Crystal record: SnGeC2Si8 (Cm)

This crystal was modelled from SnGe3Si8 (Cm; itself made from Si by substitution) by replacing 66.7% of the Ge by C in an ordered pattern.

Method
We optimised the atoms and lattice with plane-wave PBE, keeping the symmetry. For comparison we relaxed it with the machine-learned potential PET-OMat-S and r2SCAN.

Computing times, on virtual CPUs of a shared Intel Xeon (Granite Rapids) server
Method | k-points | One run
PBE | 9×5×3 | 2.6 min on 1 CPU
r2SCAN | 9×5×3 | 86 s on 1 CPU
PET-OMat-S | n/a | under 1 s on 1 CPU
One run is the wall time to compute the 12-atom cell from scratch, at fixed geometry with those k-points, plus any analysis of its bands, orbitals and charges, which differs between methods.

The density of states is a broadened average over interpolated bands, and can be 20% or more from the value at the Fermi level itself. The formation energy's elemental references include diamond-cubic C.

Structure
The crystal is monoclinic (Cm). Its primitive cell in POSCAR format:
SnGeC2Si8
1.0
0 -3.6032 0
0.0209 0 6.1662
-9.6196 1.8016 -0.0329
Si C Ge Sn
8 2 1 1
Direct
0.1231 0.9212 0.2462
0.1147 0.5383 0.2293
0.7692 0.9427 0.5383
0.758 0.5475 0.516
0.2223 0.1254 0.4446
0.4408 0.9076 0.8817
0.4661 0.5409 0.9322
0.8835 0.0375 0.767
0.5656 0.466 0.1312
0.2125 0.441 0.425
0.8899 0.4261 0.7798
0.5543 0.1059 0.1086

Properties
Property | Method and value
Formation energy (eV/atom) | PBE gives 0.327, PET-OMat-S gives 0.314
Volume per atom (Å³) | PBE gives 17.81, PET-OMat-S gives 17.69, r2SCAN gives 17.56
Bulk modulus (GPa) | PET-OMat-S gives 89
Density of states within 0.4 eV of E_F (states/eV per atom) | PBE gives 0.19, r2SCAN gives 0.14

It has no band gap in PBE.

Stability
At 0 K, PBE finds no imaginary vibration at the zone centre. In PBE it is unstable against its elements.